Monoclinic HfCo2PtSi4 from first principles

HfCo2PtSi4 was built from HfCo2PdSi4 (Pm; itself made from PdSi by substitution) by replacing Pd by Pt.

Method
The geometry is from PBE (VASP, 500 eV cutoff) under symmetry constraints. Values from the machine-learned potential SevenNet-0 follow a separate relaxation.

Computing times, on virtual CPUs of a shared server
Method | k-points | One run
PBE (VASP) | 7×13×6 | 85 s on 6 CPUs
r2SCAN (VASP) | 7×13×6 | 4.9 min on 6 CPUs
SevenNet-0 | n/a | under 1 s on 1 CPU
One run is the wall time to compute the 8-atom cell from scratch, at fixed geometry with those k-points, plus any analysis of its bands, orbitals and charges, which differs between methods.

The density of states is a broadened average over interpolated bands, and can be 20% or more from the value at the Fermi level itself. The properties listed below are for a state with no moment on Co.

Properties
Formation energy (eV/atom): PBE gives −0.451, SevenNet-0 gives −0.550
Volume per atom (Å³): PBE gives 13.92, SevenNet-0 gives 13.94
Bulk modulus (GPa): SevenNet-0 gives 159
Density of states at E_F (states/eV per atom): PBE gives 0.44

It has no band gap in PBE, and the states at the Fermi level are mainly Co d.

Stability
At 0 K, SevenNet-0 finds it unstable, with imaginary vibration in a supercell of 16 atoms (down to 39i cm⁻¹).

Structure
Monoclinic, Pm (No. 6), with a = 5.998 Å, b = 3.002 Å, c = 6.358 Å, β = 103.5°
Si 1a (0.691, 0, 0.055), 1b (0.379, 1/2, 0.842), 1a (0.162, 0, 0.498), 1b (0.817, 1/2, 0.567)
Co 1a (0.549, 0, 0.652), 1b (0.962, 1/2, 0.258)
Pt 1a (0.029, 0, 0.870)
Hf 1b (0.411, 1/2, 0.258)